Relaxed structures: KTlCl4

Films of KTlCl4 with (001) faces were cut to different thicknesses. Each has the bulk's composition, and bare surfaces. The in-plane lattice was held at the bulk's, and all atoms relaxed.

The (001) surface of KTlCl4 (I41/a), 3.8 Å film, relaxed in HSE06 (VASP):
6
Lattice="7.022 0 0 0 7.022 0 0 0 15.656" pbc="T T F"
Cl 2.017 1.406 6.505
Cl 5.005 5.616 6.505
Tl 3.511 0 7.828
K 0 3.511 7.828
Cl 4.917 1.494 9.151
Cl 2.105 5.528 9.151

The (001) surface of KTlCl4 (I41/a), 3.8 Å film, relaxed in PBEsol (Quantum ESPRESSO):
6
Lattice="6.9013 0 0 0 6.9013 0 0 0 15.656" pbc="T T F"
Cl 1.936 1.38 6.488
Cl 4.965 5.521 6.488
Tl 3.451 0 7.828
K 0 3.451 7.828
Cl 4.831 1.514 9.168
Cl 2.071 5.387 9.168

The (001) surface of KTlCl4 (I41/a), 3.8 Å film, relaxed in r2SCAN (VASP):
6
Lattice="6.9551 0 0 0 6.9551 0 0 0 15.656" pbc="T T F"
Cl 1.962 1.39 6.491
Cl 4.994 5.565 6.491
Tl 3.478 0 7.828
K 0 3.478 7.828
Cl 4.868 1.516 9.165
Cl 2.088 5.439 9.165

The (001) surface of KTlCl4 (I41/a), 7.5 Å film, relaxed in HSE06 (VASP):
12
Lattice="7.022 0 0 0 7.022 0 0 0 19.4206" pbc="T T F"
Cl 1.847 1.201 6.392
Cl 5.174 5.821 6.392
Tl 3.511 0 7.687
K 0 3.511 7.867
Cl 4.673 1.718 9.016
Cl 2.349 5.304 9.016
Cl 1.162 1.718 10.404
Cl 5.86 5.304 10.404
K 3.511 3.511 11.554
Tl 0 0 11.733
Cl 5.358 1.201 13.028
Cl 1.664 5.821 13.028

The (001) surface of KTlCl4 (I41/a), 7.5 Å film, relaxed in PBEsol (Quantum ESPRESSO):
12
Lattice="6.9013 0 0 0 6.9013 0 0 0 19.4206" pbc="T T F"
Cl 1.838 1.217 6.475
Cl 5.064 5.684 6.475
Tl 3.451 0 7.839
K 0 3.451 7.858
Cl 4.675 1.7 9.145
Cl 2.227 5.201 9.145
Cl 1.224 1.7 10.276
Cl 5.677 5.201 10.276
Tl 0 0 11.582
K 3.451 3.451 11.563
Cl 5.288 1.217 12.945
Cl 1.613 5.684 12.945

The (001) surface of KTlCl4 (I41/a), 7.5 Å film, relaxed in r2SCAN (VASP):
12
Lattice="6.9551 0 0 0 6.9551 0 0 0 19.4206" pbc="T T F"
Cl 1.849 1.203 6.473
Cl 5.107 5.752 6.473
Tl 3.478 0 7.842
K 0 3.478 7.824
Cl 4.7 1.72 9.133
Cl 2.255 5.235 9.133
Cl 1.223 1.72 10.287
Cl 5.733 5.235 10.287
Tl 0 0 11.579
K 3.478 3.478 11.597
Cl 5.326 1.203 12.947
Cl 1.629 5.752 12.947

The (001) surface of KTlCl4 (I41/a), 15.1 Å film, relaxed in HSE06 (VASP):
24
Lattice="7.022 0 0 0 7.022 0 0 0 26.9498" pbc="T T F"
Cl 1.845 1.184 6.251
Cl 5.177 5.838 6.251
Tl 3.511 0 7.559
K 0 3.511 7.687
Cl 4.661 1.727 8.884
Cl 2.361 5.295 8.884
Cl 1.138 1.723 10.219
Cl 5.884 5.299 10.219
Tl 0 0 11.53
K 3.511 3.511 11.503
Cl 5.29 1.131 12.833
Cl 1.732 5.891 12.833
Cl 1.732 2.38 14.117
Cl 5.29 4.642 14.117
K 3.511 0 15.447
Tl 0 3.511 15.42
Cl 5.884 1.788 16.731
Cl 1.138 5.234 16.731
Cl 2.361 1.784 18.066
Cl 4.661 5.238 18.066
K 0 0 19.263
Tl 3.511 3.511 19.391
Cl 5.177 2.327 20.699
Cl 1.845 4.695 20.699

The (001) surface of KTlCl4 (I41/a), 15.1 Å film, relaxed in PBEsol (Quantum ESPRESSO):
24
Lattice="6.9013 0 0 0 6.9013 0 0 0 26.9498" pbc="T T F"
Cl 1.832 1.208 6.447
Cl 5.069 5.693 6.447
Tl 3.451 0 7.813
K 0 3.451 7.815
Cl 4.657 1.714 9.116
Cl 2.244 5.188 9.116
Cl 1.196 1.684 10.245
Cl 5.705 5.218 10.245
Tl 0 0 11.578
K 3.451 3.451 11.576
Cl 5.208 1.18 12.91
Cl 1.693 5.721 12.91
Cl 1.693 2.27 14.04
Cl 5.208 4.631 14.04
K 3.451 0 15.374
Tl 0 3.451 15.372
Cl 5.705 1.767 16.705
Cl 1.196 5.134 16.705
Cl 2.244 1.737 17.834
Cl 4.657 5.164 17.834
K 0 0 19.135
Tl 3.451 3.451 19.137
Cl 5.069 2.242 20.503
Cl 1.832 4.659 20.503

The (001) surface of KTlCl4 (I41/a), 15.1 Å film, relaxed in r2SCAN (VASP):
24
Lattice="6.9551 0 0 0 6.9551 0 0 0 26.9498" pbc="T T F"
Cl 1.84 1.196 6.427
Cl 5.115 5.759 6.427
Tl 3.478 0 7.79
K 0 3.478 7.78
Cl 4.68 1.731 9.085
Cl 2.275 5.225 9.085
Cl 1.194 1.702 10.242
Cl 5.762 5.253 10.242
Tl 0 0 11.563
K 3.478 3.478 11.574
Cl 5.249 1.174 12.894
Cl 1.707 5.781 12.894
Cl 1.707 2.303 14.056
Cl 5.249 4.652 14.056
K 3.478 0 15.375
Tl 0 3.478 15.387
Cl 5.762 1.776 16.708
Cl 1.194 5.179 16.708
Cl 2.275 1.747 17.864
Cl 4.68 5.208 17.864
K 0 0 19.17
Tl 3.478 3.478 19.16
Cl 5.115 2.281 20.523
Cl 1.84 4.674 20.523
